Computed properties of YVS4 (I41/amd)

YVS4 was built from YVO4 (I41/amd) by replacing O by S.

Method
VASP relaxed the cell in r2SCAN, with PBE PAW potentials (S, V_sv, Y_sv), a 520 eV cutoff, Gaussian smearing of 0.02 eV. That geometry also served for the hybrid HSE06 (VASP). A copy was also relaxed with PBEsol (Quantum ESPRESSO) and the machine-learned potential PET-OMAD-S.

Computing times, on virtual CPUs of a shared Intel Xeon server
Method | k-points | One run
r2SCAN (VASP) | 5×5×5 | not given
r2SCAN (GPAW) | 5×5×5 | 18 min on 8 CPUs
PBEsol (Quantum ESPRESSO) | 5×5×5 | not given
MS2 (VASP) | 5×5×5 | not given
HSE06 (VASP) | 3×3×3 | not given
PET-OMAD-S | n/a | under 1 s on 1 CPU
One run is the wall time to compute the 12-atom cell from scratch, at fixed geometry with those k-points, plus any analysis of its bands, orbitals and charges, which differs between methods.

The HSE06 k-mesh misses a band edge, which was reached by a step of 0.15 eV along the r2SCAN bands. The formation energy's elemental references include the S8 molecule.

Structure
Tetragonal, I41/amd (No. 141, origin choice 1), with a = 8.932 Å, c = 7.248 Å
S 16h (0.312, 0, 0.069)
V 4b (0, 0, 1/2)
Y 4a (0, 0, 0)

Properties
Property | Method and value
Band gap (eV) | r2SCAN gives 0.85, HSE06 gives 1.43, PBEsol gives 0.53
Formation energy (eV/atom) | r2SCAN gives −1.442, PBEsol gives −1.252
Volume per atom (Å³) | r2SCAN gives 24.10, PBEsol gives 23.26, PET-OMAD-S gives 23.36
Bulk modulus (GPa) | PBEsol gives 61, PET-OMAD-S gives 57
Harmonic-mean electron mass (m_e) | r2SCAN gives 0.627
Harmonic-mean hole mass (m_e) | r2SCAN gives 1.17
Shear modulus (GPa) | PBEsol gives 20, PET-OMAD-S gives 18
Debye temperature from elasticity (K) | PBEsol gives 295, PET-OMAD-S gives 276

In r2SCAN the gap is indirect; the valence edge is mainly S p; the conduction edge is mainly V d. Local-orbital LDA in the program CP2K disagrees on the harmonic-mean electron mass, giving 0.455 m_e.

Stability
At 0 K, PBEsol finds it unstable, with imaginary vibration at the zone centre (down to 47i cm⁻¹).